Relaxed structures: Zr6PdSe2

Films of Zr6PdSe2 with (10-10) faces were cut to different thicknesses. Each has the bulk's composition, and bare surfaces. Indices refer to the conventional cell of the ordered crystal (P-62m). The in-plane lattice was held at the bulk's, and all atoms relaxed.

The (10-10) surface of Zr6PdSe2 (P-62m), 6.4 Å film, relaxed in r2SCAN:
9
Lattice="3.6982 0 0 0 7.5211 0 0 0 18.3708" pbc="T T F"
Zr 0 2.08 6.789
Se 1.849 7.477 7.075
Zr 1.849 4.705 7.383
Zr 1.849 1.923 9.185
Pd 0 3.979 9.185
Zr 0 6.942 9.185
Zr 1.849 4.705 10.988
Se 1.849 7.477 11.296
Zr 0 2.08 11.582

The (10-10) surface of Zr6PdSe2 (P-62m), 6.4 Å film, relaxed in PBEsol:
9
Lattice="3.6529 0 0 0 7.4446 0 0 0 18.3708" pbc="T T F"
Zr 0 2.058 6.821
Se 1.826 7.404 7.096
Zr 1.826 4.674 7.406
Zr 1.826 1.886 9.185
Pd 0 3.925 9.185
Zr 0 6.861 9.185
Zr 1.826 4.674 10.965
Se 1.826 7.404 11.275
Zr 0 2.058 11.55

The (10-10) surface of Zr6PdSe2 (P-62m), 12.9 Å film, relaxed in r2SCAN:
18
Lattice="3.6982 0 0 0 7.5211 0 0 0 24.8185" pbc="T T F"
Zr 0 1.976 6.746
Se 1.849 7.393 7.136
Zr 1.849 4.615 7.298
Pd 0 3.925 9.026
Zr 1.849 1.892 9.181
Zr 0 6.948 9.341
Zr 1.849 4.784 10.799
Se 1.849 0.061 11.371
Zr 0 2.251 11.845
Zr 0 6.012 12.974
Se 1.849 3.821 13.447
Zr 1.849 1.023 14.02
Zr 0 3.187 15.478
Zr 1.849 5.653 15.638
Pd 0 0.164 15.793
Zr 1.849 0.854 17.52
Se 1.849 3.633 17.682
Zr 0 5.737 18.073

The (10-10) surface of Zr6PdSe2 (P-62m), 12.9 Å film, relaxed in PBEsol:
18
Lattice="3.6529 0 0 0 7.4446 0 0 0 24.8185" pbc="T T F"
Zr 0 1.965 6.808
Se 1.826 7.327 7.193
Zr 1.826 4.594 7.358
Pd 0 3.876 9.074
Zr 1.826 1.86 9.207
Zr 0 6.865 9.369
Zr 1.826 4.733 10.829
Se 1.826 0.054 11.379
Zr 0 2.226 11.846
Zr 0 5.949 12.972
Se 1.826 3.776 13.439
Zr 1.826 1.011 13.99
Zr 0 3.142 15.449
Zr 1.826 5.583 15.612
Pd 0 0.153 15.745
Zr 1.826 0.872 17.46
Se 1.826 3.605 17.626
Zr 0 5.687 18.011

The (10-10) surface of Zr6PdSe2 (P-62m), 19.3 Å film, relaxed in r2SCAN:
27
Lattice="3.6982 0 0 0 7.5211 0 0 0 31.2662" pbc="T T F"
Zr 0 1.949 6.716
Se 1.849 7.367 7.109
Zr 1.849 4.585 7.26
Pd 0 3.902 8.987
Zr 1.849 1.867 9.153
Zr 0 6.92 9.314
Zr 1.849 4.753 10.763
Se 1.849 0.035 11.337
Zr 0 2.249 11.814
Zr 0 5.981 12.923
Se 1.849 3.814 13.457
Zr 1.849 1.023 13.965
Pd 0 0.051 15.633
Zr 0 3.19 15.633
Zr 1.849 5.642 15.633
Zr 1.849 1.023 17.302
Se 1.849 3.814 17.81
Zr 0 5.981 18.343
Zr 0 2.249 19.452
Se 1.849 0.035 19.929
Zr 1.849 4.753 20.503
Zr 0 6.92 21.952
Zr 1.849 1.867 22.113
Pd 0 3.902 22.279
Zr 1.849 4.585 24.006
Se 1.849 7.367 24.157
Zr 0 1.949 24.551

The (10-10) surface of Zr6PdSe2 (P-62m), 19.3 Å film, relaxed in PBEsol:
27
Lattice="3.6529 0 0 0 7.4446 0 0 0 31.2662" pbc="T T F"
Zr 0 1.936 6.81
Se 1.826 7.301 7.199
Zr 1.826 4.566 7.351
Pd 0 3.852 9.067
Zr 1.826 1.836 9.211
Zr 0 6.839 9.377
Zr 1.826 4.706 10.825
Se 1.826 0.031 11.379
Zr 0 2.228 11.85
Zr 0 5.921 12.954
Se 1.826 3.772 13.479
Zr 1.826 1.015 13.971
Pd 0 0.051 15.633
Zr 0 3.153 15.633
Zr 1.826 5.573 15.633
Zr 1.826 1.015 17.295
Se 1.826 3.772 17.787
Zr 0 5.921 18.312
Zr 0 2.228 19.416
Se 1.826 0.031 19.887
Zr 1.826 4.706 20.441
Zr 0 6.839 21.889
Zr 1.826 1.836 22.055
Pd 0 3.852 22.199
Zr 1.826 4.566 23.915
Se 1.826 7.301 24.067
Zr 0 1.936 24.456
